Relaxed structures: Al6C3N2

Hydrostatic pressure was applied to Al6C3N2. The atoms and the lattice relaxed at each pressure.

Al6C3N2 (R-3m), relaxed in SCAN+rVV10 (VASP):
{"group": "R-3m", "cell": {"a": 3.246, "c": 40.12}, "sites": [["Al", "6c", 0, 0, 0.0872], ["Al", "6c", 0, 0, 0.1892], ["Al", "6c", 0, 0, 0.3087], ["C", "3a", 0, 0, 0], ["C", "6c", 0, 0, 0.135], ["N", "6c", 0, 0, 0.2635]]}

Al6C3N2 (R-3m), at 3 GPa, relaxed in r2SCAN (VASP):
{"group": "R-3m", "cell": {"a": 3.236, "c": 40.004}, "sites": [["Al", "6c", 0, 0, 0.0872], ["Al", "6c", 0, 0, 0.1893], ["Al", "6c", 0, 0, 0.3088], ["C", "3a", 0, 0, 0], ["C", "6c", 0, 0, 0.1349], ["N", "6c", 0, 0, 0.2636]]}

Al6C3N2 (R-3m), at 3 GPa, relaxed in PBEsol (VASP):
{"group": "R-3m", "cell": {"a": 3.24, "c": 40.055}, "sites": [["Al", "6c", 0, 0, 0.0869], ["Al", "6c", 0, 0, 0.1894], ["Al", "6c", 0, 0, 0.3089], ["C", "3a", 0, 0, 0], ["C", "6c", 0, 0, 0.1349], ["N", "6c", 0, 0, 0.2634]]}

Al6C3N2 (R-3m), at 3 GPa, relaxed in SCAN+rVV10 (VASP):
{"group": "R-3m", "cell": {"a": 3.229, "c": 39.906}, "sites": [["Al", "6c", 0, 0, 0.0872], ["Al", "6c", 0, 0, 0.1892], ["Al", "6c", 0, 0, 0.3088], ["C", "3a", 0, 0, 0], ["C", "6c", 0, 0, 0.135], ["N", "6c", 0, 0, 0.2635]]}

Al6C3N2 (R-3m), at 6 GPa, relaxed in r2SCAN (VASP):
{"group": "R-3m", "cell": {"a": 3.219, "c": 39.8}, "sites": [["Al", "6c", 0, 0, 0.0871], ["Al", "6c", 0, 0, 0.1893], ["Al", "6c", 0, 0, 0.3088], ["C", "3a", 0, 0, 0], ["C", "6c", 0, 0, 0.1349], ["N", "6c", 0, 0, 0.2635]]}

Al6C3N2 (R-3m), at 6 GPa, relaxed in PBEsol (VASP):
{"group": "R-3m", "cell": {"a": 3.223, "c": 39.84}, "sites": [["Al", "6c", 0, 0, 0.0869], ["Al", "6c", 0, 0, 0.1894], ["Al", "6c", 0, 0, 0.3089], ["C", "3a", 0, 0, 0], ["C", "6c", 0, 0, 0.1349], ["N", "6c", 0, 0, 0.2634]]}

Al6C3N2 (R-3m), at 6 GPa, relaxed in SCAN+rVV10 (VASP):
{"group": "R-3m", "cell": {"a": 3.212, "c": 39.704}, "sites": [["Al", "6c", 0, 0, 0.0871], ["Al", "6c", 0, 0, 0.1892], ["Al", "6c", 0, 0, 0.3088], ["C", "3a", 0, 0, 0], ["C", "6c", 0, 0, 0.135], ["N", "6c", 0, 0, 0.2635]]}

Al6C3N2 (R-3m), at 12 GPa, relaxed in r2SCAN (VASP):
{"group": "R-3m", "cell": {"a": 3.189, "c": 39.426}, "sites": [["Al", "6c", 0, 0, 0.087], ["Al", "6c", 0, 0, 0.1893], ["Al", "6c", 0, 0, 0.3089], ["C", "3a", 0, 0, 0], ["C", "6c", 0, 0, 0.1349], ["N", "6c", 0, 0, 0.2635]]}

Al6C3N2 (R-3m), at 12 GPa, relaxed in PBEsol (VASP):
{"group": "R-3m", "cell": {"a": 3.192, "c": 39.455}, "sites": [["Al", "6c", 0, 0, 0.0868], ["Al", "6c", 0, 0, 0.1894], ["Al", "6c", 0, 0, 0.3089], ["C", "3a", 0, 0, 0], ["C", "6c", 0, 0, 0.1349], ["N", "6c", 0, 0, 0.2633]]}

Al6C3N2 (R-3m), at 12 GPa, relaxed in SCAN+rVV10 (VASP):
{"group": "R-3m", "cell": {"a": 3.183, "c": 39.336}, "sites": [["Al", "6c", 0, 0, 0.0871], ["Al", "6c", 0, 0, 0.1892], ["Al", "6c", 0, 0, 0.3089], ["C", "3a", 0, 0, 0], ["C", "6c", 0, 0, 0.1349], ["N", "6c", 0, 0, 0.2634]]}
